Relaxed structures: TiNbN2

The amount of S in TiNbN2 was varied, by putting it in place of one N atom in cells of 32, 16 and 8 atoms. In each cell the atoms and the lattice relaxed.

S substituting for N in TiNbN2 (I41/amd), 6.25% S, relaxed in PBEsol (Quantum ESPRESSO):
32
Lattice="4.3337 4.3515 0 -4.3337 4.3515 0 0 4.3515 8.7154" pbc="T T T"
N 0 2.178 0.016
Nb -2.167 6.527 0.034
N 0 6.524 0.016
Nb 2.167 6.527 0.034
Ti 0 8.703 0.113
Ti 0 4.351 0.254
N 0 8.703 2.061
Ti 0 2.19 2.161
Nb -2.141 4.351 2.152
Nb 2.141 4.351 2.152
N -2.167 6.527 2.225
Ti 0 6.513 2.161
N 2.167 6.527 2.225
N 0 4.351 2.3
Nb 0 8.703 4.116
N 0 2.182 4.303
Ti -2.167 6.527 4.337
N 0 6.521 4.303
Ti 2.167 6.527 4.337
Nb 0 4.351 4.441
N -2.154 8.703 4.379
N 2.154 8.703 4.379
Nb 0 6.347 6.473
N -2.167 6.527 6.494
N 2.167 6.527 6.494
Ti -2.364 8.703 6.483
Ti 2.364 8.703 6.483
Nb 0 11.059 6.473
S 0 8.703 6.601
N 0 4.351 6.708
N -2.154 8.703 8.654
N 2.154 8.703 8.654

S substituting for N in TiNbN2 (I41/amd), 12.5% S, relaxed in PBEsol (Quantum ESPRESSO):
16
Lattice="-2.1788 2.1977 4.4063 2.1788 -2.1977 4.4063 4.3953 4.433 0" pbc="T T T"
Nb 2.198 2.216 0.059
Ti 0 0 0.218
N 0 0 2.147
Nb 2.212 0.194 2.144
Nb 2.183 4.239 2.144
Ti 0.214 2.205 2.164
Ti 4.181 2.228 2.164
N 2.198 2.216 2.348
Nb 0 0 4.175
N 0.007 2.218 4.348
N 4.388 2.215 4.348
N 2.175 0.024 4.428
N 2.22 4.409 4.428
Ti 2.198 2.216 4.491
N 2.198 2.216 6.619
S 0 0 6.65

S substituting for N in TiNbN2 (I41/amd), 25% S, relaxed in PBEsol (Quantum ESPRESSO):
8
Lattice="-0.0019 -5.3935 -0.0373 -4.2373 -0.0019 0.0002 -2.1194 -2.7341 -4.202" pbc="T T T"
N -2.099 -5.664 -4.16
Ti -2.101 -7.67 -4.123
Ti -2.097 -4.979 -2.169
N -2.1 -2.962 -2.165
S -4.216 -5.944 -2.109
Nb -4.218 -3.059 -2.113
Nb -2.098 -2.205 -0.144
N -2.097 -0.168 -0.078
